Relaxed structures: GeSb2Se4

A uniaxial stress strained a sheet of GeSb2Se4 in its plane, at right angles to a shortest lattice vector. Positive strain is tensile. The atoms and the rest of the lattice relaxed, so that the only stress is the imposed one.

A sheet of GeSb2Se4, -2% uniaxial strain in its plane, at right angles to a shortest lattice vector, relaxed in LDA (CP2K):
7
Lattice="3.3311 -1.9741 0 0 3.9482 0 0 0 23.4193" pbc="T T F"
Se 0.059 0 6.578
Ge 1.165 1.974 7.854
Se 2.245 0 9.891
Sb 0.008 0 11.518
Se 1.087 1.974 13.412
Sb 2.166 0 15.307
Se 3.263 1.974 16.891

A sheet of GeSb2Se4, -1% uniaxial strain in its plane, at right angles to a shortest lattice vector, relaxed in LDA (CP2K):
7
Lattice="3.3651 -1.9679 0 0 3.9359 0 0 0 23.4193" pbc="T T F"
Se 0.028 0 6.593
Ge 1.148 1.968 7.865
Se 2.255 0 9.897
Sb 0.004 0 11.518
Se 1.111 1.968 13.407
Sb 2.217 0 15.296
Se 3.332 1.968 16.874

A sheet of GeSb2Se4, +1% uniaxial strain in its plane, at right angles to a shortest lattice vector, relaxed in LDA (CP2K):
7
Lattice="3.4331 -1.9576 0 0 3.9151 0 0 0 23.4193" pbc="T T F"
Se 3.407 1.958 6.626
Ge 1.118 1.958 7.886
Se 2.278 0 9.913
Sb 3.429 1.958 11.52
Se 1.155 1.958 13.395
Sb 2.314 0 15.273
Se 0.031 0 16.837

A sheet of GeSb2Se4, +2% uniaxial strain in its plane, at right angles to a shortest lattice vector, relaxed in LDA (CP2K):
7
Lattice="3.467 -1.9529 0 0 3.9058 0 0 0 23.4193" pbc="T T F"
Se 3.415 1.953 6.644
Ge 1.102 1.953 7.898
Se 2.291 0 9.922
Sb 3.46 1.953 11.521
Se 1.177 1.953 13.387
Sb 2.362 0 15.26
Se 0.061 0 16.817

A sheet of GeSb2Se4, +2% uniaxial strain in its plane, at right angles to a shortest lattice vector, other dimensions held, relaxed in LDA (CP2K):
7
Lattice="3.467 -1.9625 0 0 3.9249 0 0 0 23.4193" pbc="T T F"
Se 3.426 1.962 6.655
Ge 1.113 1.962 7.905
Se 2.295 0 9.927
Sb 3.461 1.962 11.522
Se 1.172 1.962 13.383
Sb 2.352 0 15.252
Se 0.048 0 16.804
